Relaxed structures: Sc5Pt4Sn

Films of Sc5Pt4Sn were cut with (110) or (101) faces. Each has the bulk's composition, and bare surfaces. Indices refer to the conventional cell of the ordered crystal (P4/mmm). The in-plane lattice was held at the bulk's, and all atoms relaxed.

The (110) surface of Sc5Pt4Sn (P4/mmm), 9.2 Å film, relaxed in r2SCAN:
40
Lattice="17.647 0 0 0 4.6144 0 0 0 19.8938" pbc="T T F"
Sn 8.824 0 6.354
Sc 0 2.307 6.429
Sc 3.329 2.307 6.458
Sc 6.61 2.307 6.503
Sc 11.037 2.307 6.503
Sc 14.318 2.307 6.458
Pt 1.652 0 6.706
Pt 15.995 0 6.706
Pt 5.026 0 6.779
Pt 12.621 0 6.779
Pt 1.635 2.307 8.74
Sn 8.824 2.307 8.727
Pt 16.012 2.307 8.74
Sc 0 0 8.805
Sc 3.308 0 8.808
Sc 6.678 0 8.823
Sc 10.969 0 8.823
Sc 14.339 0 8.808
Pt 4.979 2.307 8.813
Pt 12.668 2.307 8.813
Pt 4.979 0 11.08
Pt 12.668 0 11.08
Sc 0 2.307 11.089
Sc 3.308 2.307 11.085
Sc 6.678 2.307 11.071
Sc 10.969 2.307 11.071
Sc 14.339 2.307 11.085
Pt 1.635 0 11.153
Sn 8.824 0 11.167
Pt 16.012 0 11.153
Pt 5.026 2.307 13.115
Pt 12.621 2.307 13.115
Pt 1.652 2.307 13.188
Pt 15.995 2.307 13.188
Sc 3.329 0 13.436
Sc 6.61 0 13.391
Sc 11.037 0 13.391
Sc 14.318 0 13.436
Sc 0 0 13.465
Sn 8.824 2.307 13.54

The (110) surface of Sc5Pt4Sn (P4/mmm), 9.2 Å film, relaxed in PBEsol:
40
Lattice="17.5742 0 0 0 4.5628 0 0 0 19.8938" pbc="T T F"
Sn 8.787 0 6.406
Sc 0 2.281 6.447
Sc 3.31 2.281 6.476
Sc 6.568 2.281 6.53
Sc 11.006 2.281 6.53
Sc 14.264 2.281 6.476
Pt 1.644 0 6.735
Pt 15.93 0 6.735
Pt 4.998 0 6.809
Pt 12.576 0 6.809
Sn 8.787 2.281 8.728
Sc 0 0 8.819
Sc 3.295 0 8.824
Sc 6.665 0 8.835
Sc 10.91 0 8.835
Sc 14.28 0 8.824
Pt 1.628 2.281 8.751
Pt 4.96 2.281 8.821
Pt 12.614 2.281 8.821
Pt 15.946 2.281 8.751
Pt 1.628 0 11.143
Pt 4.96 0 11.073
Pt 12.614 0 11.073
Pt 15.946 0 11.143
Sc 0 2.281 11.075
Sc 3.295 2.281 11.07
Sc 6.665 2.281 11.059
Sc 10.91 2.281 11.059
Sc 14.28 2.281 11.07
Sn 8.787 0 11.166
Pt 4.998 2.281 13.085
Pt 12.576 2.281 13.085
Pt 1.644 2.281 13.158
Pt 15.93 2.281 13.158
Sc 0 0 13.447
Sc 3.31 0 13.417
Sc 6.568 0 13.363
Sc 11.006 0 13.363
Sc 14.264 0 13.417
Sn 8.787 2.281 13.487

The (101) surface of Sc5Pt4Sn (P4/mmm), 12.8 Å film, relaxed in r2SCAN:
40
Lattice="17.9461 0 0 0 3.2628 0 0 0 25.1827" pbc="T T F"
Pt 1.281 1.631 6.568
Sc 10.629 0 6.962
Pt 4.505 1.631 7.22
Sc 13.996 0 7.315
Sc 17.406 0 7.629
Sn 8.243 1.631 7.779
Sc 2.62 0 8.235
Pt 12.137 1.631 8.491
Sc 5.795 0 8.84
Pt 15.451 1.631 8.881
Pt 0.645 1.631 9.619
Sc 10.219 0 9.976
Pt 3.879 1.631 10.328
Sc 13.545 0 10.433
Sc 16.732 0 10.912
Sn 7.726 1.631 11.018
Sc 1.961 0 11.515
Pt 11.696 1.631 11.717
Sc 5.205 0 12.095
Pt 14.893 1.631 12.293
Pt 0.011 1.631 12.89
Sc 9.7 0 13.087
Pt 3.208 1.631 13.465
Sc 12.944 0 13.667
Sn 7.179 1.631 14.165
Sc 16.119 0 14.271
Sc 1.36 0 14.75
Pt 11.026 1.631 14.855
Sc 4.685 0 15.206
Pt 14.259 1.631 15.563
Sc 9.11 0 16.343
Pt 17.4 1.631 16.302
Pt 2.767 1.631 16.692
Sc 12.285 0 16.948
Sn 6.662 1.631 17.404
Sc 15.445 0 17.554
Sc 0.909 0 17.868
Pt 10.4 1.631 17.962
Sc 4.276 0 18.22
Pt 13.624 1.631 18.615

The (101) surface of Sc5Pt4Sn (P4/mmm), 12.8 Å film, relaxed in PBEsol:
40
Lattice="17.8678 0 0 0 3.2264 0 0 0 25.1827" pbc="T T F"
Pt 1.346 1.613 6.67
Sc 10.58 0 7.008
Sc 13.92 0 7.343
Pt 4.436 1.613 7.273
Sc 17.34 0 7.642
Sn 8.192 1.613 7.799
Sc 2.617 0 8.355
Pt 12.084 1.613 8.561
Sc 5.778 0 8.865
Pt 15.382 1.613 8.894
Pt 0.589 1.613 9.653
Sc 10.143 0 9.963
Sc 13.477 0 10.446
Pt 3.95 1.613 10.409
Sc 16.626 0 10.924
Sn 7.675 1.613 10.993
Sc 1.97 0 11.531
Pt 11.633 1.613 11.726
Sc 5.241 0 12.17
Pt 14.806 1.613 12.333
Pt 0.034 1.613 12.849
Sc 9.598 0 13.012
Pt 3.207 1.613 13.456
Sc 12.869 0 13.652
Sn 7.165 1.613 14.19
Sc 16.081 0 14.259
Sc 1.362 0 14.737
Pt 10.89 1.613 14.773
Sc 4.697 0 15.22
Pt 14.251 1.613 15.53
Sc 9.061 0 16.317
Pt 17.326 1.613 16.289
Pt 2.756 1.613 16.621
Sc 12.223 0 16.827
Sn 6.648 1.613 17.383
Sc 15.367 0 17.541
Sc 0.919 0 17.84
Pt 10.404 1.613 17.91
Sc 4.259 0 18.175
Pt 13.494 1.613 18.513
